Computed properties of Mg3BeH4F4 (C2)

Mg3BeH4F4 was derived from BeH2 (I-42d) by replacing 50% of the H by F in an ordered pattern, then replacing 75% of the Be by Mg in an ordered pattern.

How was it computed?
The geometry is from r2SCAN (our DFT code, 500 eV cutoff) under symmetry constraints. Single-point runs followed with the hybrid HSE06 (our DFT code). Values from PBEsol (our DFT code) follow a separate relaxation.

Computing times, on virtual CPUs of a shared Intel Xeon server
Method | k-points | One run
r2SCAN (our DFT code) | 6×6×4 | 2.1 min on 1 CPU
PBEsol (our DFT code) | 6×6×4 | 75 s on 1 CPU
r2SCAN+D3(BJ)-ATM (our DFT code) | 6×6×4 | 97 s on 1 CPU
mTASK (VASP) | 6×6×4 | not given
HSE06 (our DFT code) | 3×3×2 | 65 s on 1 CPU
r2SCAN0 (our DFT code) | 3×3×2 | 1.7 min on 1 CPU
One run is the wall time to compute the 12-atom cell from scratch, at fixed geometry with those k-points, plus any analysis of its bands, orbitals and charges, which differs between methods.

Where are the atoms?
The crystal is monoclinic (C2). Its primitive cell in extended XYZ format, in Å:
12
Lattice="3.8227 -2.7262 -2.6196 3.8227 2.7262 2.6196 0 -5.4785 5.2694" pbc="T T T"
H 3.04 -1.957 1.253
H 6.605 -5.039 4.18
H 6.605 -0.439 1.09
H 3.04 -3.522 4.016
F 4.53 1.54 2.174
F 4.932 -4.168 2.017
F 4.932 -1.311 3.252
F 4.53 -7.018 3.095
Mg 1.971 -2.53 -0.064
Mg 1.971 -2.948 5.334
Mg 3.897 -2.739 2.635
Be 7.466 0 0

What does the calculation predict?
Band gap (eV): r2SCAN gives 5.96, HSE06 gives 6.71, PBEsol gives 5.29
Formation energy (eV/atom): r2SCAN gives −1.820, PBEsol gives −1.662
Volume per atom (Å³): r2SCAN gives 18.30, PBEsol gives 18.82
Mean static permittivity: r2SCAN gives 3.3, PBEsol gives 3.4

In r2SCAN the gap is direct in this ordered cell; the valence edge is mainly H s; the conduction edge is mainly Mg p and Mg s. mTASK in the program VASP disagrees on the band gap, giving 10.70 eV.

What is known of its stability?
At 0 K, r2SCAN finds no imaginary vibration at the zone centre, though PBEsol finds it unstable against strain.